Crystal record: K2Sc2As2O (I4/mmm)

The starting structure is a calculated one from the Alexandria database (agm002232140).

How was it computed?
The geometry is from r2SCAN+rVV10 (VASP, 520 eV cutoff) under symmetry constraints. Single-point runs followed with the hybrid HSE06 (VASP). Values from rev-vdW-DF2 (VASP) follow a separate relaxation.

Computing times, on virtual CPUs of a shared AMD EPYC server
Method | k-points | One run
r2SCAN+rVV10 (VASP) | 8×8×8 | 3.8 min on 6 CPUs
rev-vdW-DF2 (VASP) | 8×8×8 | 2.3 min on 2 CPUs
r2SCAN (VASP) | 8×8×8 | 4.7 min on 2 CPUs
SCAN+rVV10 (VASP) | 8×8×8 | 5.6 min on 2 CPUs
HSE06 (VASP) | 8×8×8 | 38 min on 16 CPUs
One run is the wall time to compute the 7-atom cell from scratch, at fixed geometry with those k-points, plus any analysis of its bands, orbitals and charges, which differs between methods. HSE06 (VASP) takes its exact exchange from every second k-point along each axis.

The density of states is a broadened average over interpolated bands, and can be 20% or more from the value at the Fermi level itself.

Where are the atoms?
The crystal is tetragonal, I4/mmm (No. 139), with a = 4.358 Å, c = 16.747 Å. Its sites are O 2a (0, 0, 0); K 4e (0, 0, 0.1807); Sc 4c (0, 1/2, 0); As 4e (0, 0, 0.3923).

What does the calculation predict?
Property | Method and value
Band gap (eV) | r2SCAN+rVV10 gives 0.12, HSE06 gives 0.60, rev-vdW-DF2 gives 0.00
Formation energy (eV/atom) | r2SCAN+rVV10 gives −1.757, rev-vdW-DF2 gives −1.598
Volume per atom (Å³) | r2SCAN+rVV10 gives 22.72, rev-vdW-DF2 gives 22.76
Density of states at E_F (states/eV per atom) | rev-vdW-DF2 gives 0.16